Relaxed structures: TiSi

Films of TiSi with (001) faces were cut to different thicknesses. Each has the bulk's composition, and bare surfaces. The in-plane lattice was held at the bulk's, and all atoms relaxed.

The (001) surface of TiSi (Pnma), 4.9 Å film, relaxed in LDA (Quantum ESPRESSO):
8
Lattice="6.4021 0 0 0 3.5903 0 0 0 16.9128" pbc="T T F"
Si 0.325 0.898 6.315
Ti 2.145 2.693 6.851
Si 6.066 2.693 7.691
Ti 4.268 0.898 7.996
Ti 1.067 0.898 8.917
Si 2.865 2.693 9.222
Ti 5.346 2.693 10.062
Si 3.526 0.898 10.598

The (001) surface of TiSi (Pnma), 7.4 Å film, relaxed in LDA (Quantum ESPRESSO):
12
Lattice="6.4021 0 0 0 3.5903 0 0 0 19.3766" pbc="T T F"
Si 0.215 0.898 6.434
Ti 2.086 2.693 6.726
Ti 4.257 0.898 7.843
Si 6.093 2.693 7.865
Si 2.908 2.693 9.001
Ti 1.112 0.898 9.061
Ti 5.29 2.693 10.315
Si 3.494 0.898 10.376
Si 0.309 0.898 11.511
Ti 2.145 2.693 11.534
Ti 4.316 0.898 12.651
Si 6.187 2.693 12.943

The (001) surface of TiSi (Pnma), 9.9 Å film, relaxed in LDA (Quantum ESPRESSO):
16
Lattice="6.4021 0 0 0 3.5903 0 0 0 21.8405" pbc="T T F"
Si 0.233 0.898 6.401
Ti 2.122 2.693 6.725
Si 6.119 2.693 7.826
Ti 4.275 0.898 7.887
Ti 1.134 0.898 9.024
Si 2.919 2.693 9.022
Ti 5.308 2.693 10.262
Si 3.499 0.898 10.435
Si 0.298 0.898 11.406
Ti 2.107 2.693 11.578
Ti 4.335 0.898 12.816
Si 6.12 2.693 12.818
Ti 1.074 0.898 13.954
Si 2.917 2.693 14.014
Ti 5.323 2.693 15.116
Si 3.435 0.898 15.44

The (001) surface of TiSi (Pnma), 12.3 Å film, relaxed in LDA (Quantum ESPRESSO):
20
Lattice="6.4021 0 0 0 3.5903 0 0 0 24.3044" pbc="T T F"
Si 0.222 0.898 6.408
Ti 2.105 2.693 6.716
Si 6.107 2.693 7.837
Ti 4.273 0.898 7.879
Ti 1.122 0.898 9.027
Si 2.91 2.693 9.004
Ti 5.299 2.693 10.287
Si 3.485 0.898 10.413
Si 0.287 0.898 11.427
Ti 2.076 2.693 11.534
Ti 4.327 0.898 12.77
Si 6.115 2.693 12.878
Si 2.917 2.693 13.892
Ti 1.104 0.898 14.017
Si 3.492 0.898 15.3
Ti 5.28 2.693 15.278
Ti 2.129 2.693 16.425
Si 0.295 0.898 16.467
Ti 4.298 0.898 17.588
Si 6.18 2.693 17.897
